Relaxed structures: Mg2GeSiO6

One point defect at a time was put into Mg2GeSiO6: Mg vacancy (site 1 of 2); Ge-on-Si antisite; Mg-on-Ge antisite. The perfect cell has 40 atoms. Its lattice was held, and the atoms relaxed.

A neutral Mg vacancy (site 1 of 2) in Mg2GeSiO6 (R3), 40-atom cell, spin-polarized, relaxed in PBE:
{"group": "R3", "cell": {"a": 9.804, "c": 13.791}, "sites": [["Ge", "3a", 0, 0, 0.151], ["Ge", "9b", 0.0041, 0.5033, 0.1546], ["Mg", "3a", 0, 0, 0.3569], ["Mg", "9b", 0.0016, 0.4998, 0.639], ["Mg", "9b", 0.0202, 0.51, 0.3567], ["O", "9b", 0.02, 0.8552, 0.2414], ["O", "9b", 0.0202, 0.1826, 0.0915], ["O", "9b", 0.0232, 0.6821, 0.0896], ["O", "9b", 0.0244, 0.3561, 0.2436], ["O", "9b", 0.135, 0.668, 0.2419], ["O", "9b", 0.1554, 0.0137, 0.765], ["O", "9b", 0.1598, 0.477, 0.0923], ["O", "9b", 0.1633, 0.1444, 0.9128], ["Si", "3a", 0, 0, 0.8412], ["Si", "9b", 0.0031, 0.5009, 0.8425]]}

A neutral Ge-on-Si antisite in Mg2GeSiO6 (R3), 40-atom cell, relaxed in PBE:
{"group": "R3", "cell": {"a": 9.804, "c": 13.791}, "sites": [["Ge", "3a", 0, 0, 0.1543], ["Ge", "3a", 0, 0, 0.8461], ["Ge", "9b", 0.0042, 0.5024, 0.1545], ["Mg", "3a", 0, 0, 0.3581], ["Mg", "3a", 0, 0, 0.6386], ["Mg", "9b", 0.1661, 0.8323, 0.6923], ["Mg", "9b", 0.1675, 0.3367, 0.9729], ["O", "9b", 0.0211, 0.3542, 0.2419], ["O", "9b", 0.0223, 0.8555, 0.243], ["O", "9b", 0.0242, 0.1816, 0.0917], ["O", "9b", 0.0245, 0.6822, 0.0924], ["O", "9b", 0.1482, 0.6683, 0.2424], ["O", "9b", 0.1593, 0.0134, 0.7555], ["O", "9b", 0.1593, 0.4765, 0.0913], ["O", "9b", 0.1768, 0.1538, 0.9129], ["Si", "9b", 0.0003, 0.5, 0.8435]]}

A neutral Mg-on-Ge antisite in Mg2GeSiO6 (R3), 40-atom cell, spin-polarized, relaxed in PBE:
{"group": "R3", "cell": {"a": 9.804, "c": 13.791}, "sites": [["Ge", "9b", 0.1668, 0.3337, 0.4887], ["Mg", "3a", 0, 0, 0.1469], ["Mg", "3a", 0, 0, 0.3481], ["Mg", "3a", 0, 0, 0.6397], ["Mg", "9b", 0.0002, 0.4989, 0.3597], ["Mg", "9b", 0.0005, 0.5003, 0.6376], ["O", "9b", 0.0003, 0.8139, 0.5762], ["O", "9b", 0.0009, 0.311, 0.5761], ["O", "9b", 0.022, 0.6793, 0.093], ["O", "9b", 0.0255, 0.8492, 0.2458], ["O", "9b", 0.0308, 0.2011, 0.0897], ["O", "9b", 0.1513, 0.0093, 0.7593], ["O", "9b", 0.1632, 0.4841, 0.0931], ["O", "9b", 0.1663, 0.1442, 0.9107], ["Si", "3a", 0, 0, 0.8444], ["Si", "9b", 0.0011, 0.5008, 0.8436]]}
